Relaxed structures: Ga3AlO6

In Ga3AlO6, one Ga atom in 9 (site 3 of 3) was replaced by Si, In or Sn. All runs used one cell of 30 atoms, in which the atoms and the lattice relaxed.

Si substituting for Ga (site 3 of 3) in Ga3AlO6 (Cm), 1 in 9, relaxed in PBEsol:
30
Lattice="1.3829 -2.9944 -5.6205 4.7155 -1.505 5.6157 -6.1 -4.5015 0.0139" pbc="T T T"
O 1.034 -4.489 -4.151
Al -3.209 -5.976 -3.816
O -1.373 -6 -3.128
O -3.382 -4.514 -2.477
O 2.739 -2.996 -2.508
Ga -1.487 -7.472 -1.757
Ga -1.493 -4.488 -1.757
O 0.406 -1.509 -1.48
O 0.393 -4.518 -1.424
Ga 1.461 -5.995 -1.124
Ga -4.7 -4.494 -1.121
Ga 1.42 -3.016 -1.147
O 4.24 -4.493 -0.668
O -1.905 -3.018 -0.578
O -1.835 -5.997 -0.42
O 1.837 -6.006 0.685
O -4.358 -4.467 0.687
O 1.756 -3.03 0.662
Ga 4.715 -4.492 1.132
Si -1.362 -5.998 1.166
Ga -1.378 -3.009 1.193
O -0.436 -7.353 1.433
O -0.428 -4.651 1.45
Al 1.505 -1.502 1.744
Al 1.521 -4.518 1.782
O -2.65 -5.992 2.229
O 3.347 -4.501 2.424
O 1.351 -2.99 3.09
Ga 3.223 -3.047 3.853
O -0.978 -4.482 4.162

In substituting for Ga (site 3 of 3) in Ga3AlO6 (Cm), 1 in 9, relaxed in PBEsol:
30
Lattice="1.3986 -3.0333 -5.6641 4.7027 -1.5156 5.6382 -6.1015 -4.5491 0.0248" pbc="T T T"
O 1.054 -4.556 -4.201
Al -3.173 -6.088 -3.87
O -1.359 -6.058 -3.269
O -3.401 -4.53 -2.528
O 2.701 -3.045 -2.525
Ga -1.494 -4.533 -1.855
Ga -1.518 -7.608 -1.788
O 0.407 -4.54 -1.446
O 0.405 -1.508 -1.44
Ga 1.406 -6.072 -1.157
Ga -4.651 -4.555 -1.11
Ga 1.429 -3.022 -1.131
O -1.944 -6.054 -0.774
O 4.192 -4.548 -0.588
O -1.885 -3.043 -0.628
O 1.776 -6.063 0.653
O -4.22 -4.584 0.688
O 1.874 -3.001 0.668
Ga -1.376 -2.999 1.141
In -1.387 -6.063 1.153
Ga 4.733 -4.582 1.165
O -0.278 -7.706 1.484
O -0.285 -4.415 1.477
Al 1.521 -4.526 1.778
Al 1.478 -1.519 1.809
O 3.341 -4.548 2.421
O -2.843 -6.076 2.571
O 1.314 -3.041 3.158
Ga 3.182 -3.022 3.903
O -1.001 -4.567 4.225

Sn substituting for Ga (site 3 of 3) in Ga3AlO6 (Cm), 1 in 9, spin-polarized, relaxed in PBEsol:
30
Lattice="1.4128 -3.031 -5.6941 4.7235 -1.5164 5.6624 -6.138 -4.5498 0.0335" pbc="T T T"
O 1.048 -4.554 -4.216
Al -3.169 -6.081 -3.881
O -1.358 -6.06 -3.283
O -3.409 -4.529 -2.537
O 2.716 -3.039 -2.543
Ga -1.483 -4.519 -1.881
Ga -1.523 -7.613 -1.795
O 0.41 -1.507 -1.453
O 0.416 -4.542 -1.448
Ga 1.421 -6.074 -1.162
Ga -4.674 -4.556 -1.115
Ga 1.438 -3.021 -1.139
O -1.936 -6.045 -0.789
O 4.223 -4.542 -0.592
O -1.882 -3.049 -0.631
O 1.793 -6.063 0.657
O -4.272 -4.584 0.702
O 1.856 -3.002 0.676
Ga -1.393 -3.007 1.147
Sn -1.423 -6.062 1.154
Ga 4.754 -4.571 1.167
O -0.278 -7.676 1.496
O -0.287 -4.444 1.488
Al 1.544 -4.53 1.79
Al 1.46 -1.519 1.82
O 3.361 -4.543 2.432
O 3.263 -1.533 2.571
O 1.314 -3.047 3.173
Ga 3.193 -3.027 3.939
O -1.011 -4.569 4.249
